BaHfSiO5 (C2/c)

This crystal was built from CaHfSiO5 (C2/c) by replacing Ca by Ba.

The geometry is from r2SCAN (our DFT code, 500 eV cutoff) under symmetry constraints. Single-point runs followed with the hybrid HSE06 (VASP). Values from PBEsol (our DFT code) follow a separate relaxation.

Computing times, on virtual CPUs of a shared AMD EPYC server
Method | k-points | One run
r2SCAN (our DFT code) | 5×5×4 | 88 s on 1 CPU
PBEsol (our DFT code) | 5×5×4 | 51 s on 1 CPU
r2SCAN+D3(BJ)-ATM (our DFT code) | 5×5×4 | 53 s on 1 CPU
DD-RSH-CAM (our DFT code) | 3×3×2 | 95 s on 1 CPU
HSE06 (VASP) | 3×3×2 | not given
HSE06+BSE (VASP) | 4×4×3 | not given
One run is the wall time to compute the 16-atom cell from scratch, at fixed geometry with those k-points, plus any analysis of its bands, orbitals and charges, which differs between methods. One run of DD-RSH-CAM (our DFT code) leaves out the run for its permittivity. The time of a method with +BSE in its name includes its semilocal bands and screening, but not the run whose gap it borrows.

The crystal is monoclinic (C2/c). Its primitive cell in extended XYZ format, in Å:
16
Lattice="3.5184 -4.6916 0.0018 3.5184 4.6916 0.0018 -3.0843 0 6.889" pbc="T T T"
O 1.205 -4.061 5.169
O 2.747 4.061 1.724
O 3.745 -2.727 0.823
O 0.207 2.727 6.07
O 1.749 -2.727 2.625
O 2.203 2.727 4.268
O 3.615 -0.775 2.716
O 0.337 0.775 4.177
O 1.879 -0.775 0.732
O 2.073 0.775 6.161
Si 1.205 1.767 5.169
Si 2.747 -1.767 1.724
Ba 1.205 -1.555 5.169
Ba 2.747 1.555 1.724
Hf -1.542 0 3.445
Hf 0 0 0

Band gap (eV): r2SCAN gives 4.86, HSE06 gives 5.99, PBEsol gives 4.26
Formation energy (eV/atom): r2SCAN gives −3.412, PBEsol gives −3.213
Volume per atom (Å³): r2SCAN gives 14.22, PBEsol gives 14.10
Mean static permittivity: r2SCAN gives 19.7
Harmonic-mean electron mass (m_e): r2SCAN gives 0.831, PBEsol gives 0.736
Harmonic-mean hole mass (m_e): r2SCAN gives 1.53, PBEsol gives 1.45

In r2SCAN the gap is indirect; the valence edge is mainly O p; the conduction edge is mainly Hf d. In VASP, PBEsol gives a harmonic-mean hole mass of 1.64 m_e (while in our DFT code it gives 1.45 m_e). The hybrid DD-RSH-CAM in our DFT code disagrees on the band gap, giving 7.83 eV. Excitons were added by the Bethe-Salpeter equation (HSE06+BSE, in VASP), on PBEsol bands moved rigidly to the gap of HSE06. In tests, such excitons' binding energies lay up to 35% above those of published calculations. The ions are held still. In a polar crystal their screening weakens the real binding, at times severalfold if it is well under 1 eV. The equation's k-mesh and limited bands can put its refractive index 5% off, or 10% near the absorption edge. HSE06's gap is often 1 to 3 eV too narrow in a wide-gap crystal, and about 1 eV in a thin film, which puts the excitons too low by as much, and an index up to 15% too high. In HSE06+BSE, the lowest direct exciton's binding energy is 0.98 eV and the mean refractive index at 589 nm is 1.96. The binding energy counts from the smallest direct gap, and that exciton is dark or weak.

At 0 K, r2SCAN finds no imaginary vibration at the zone centre, though PBEsol finds it unstable against strain.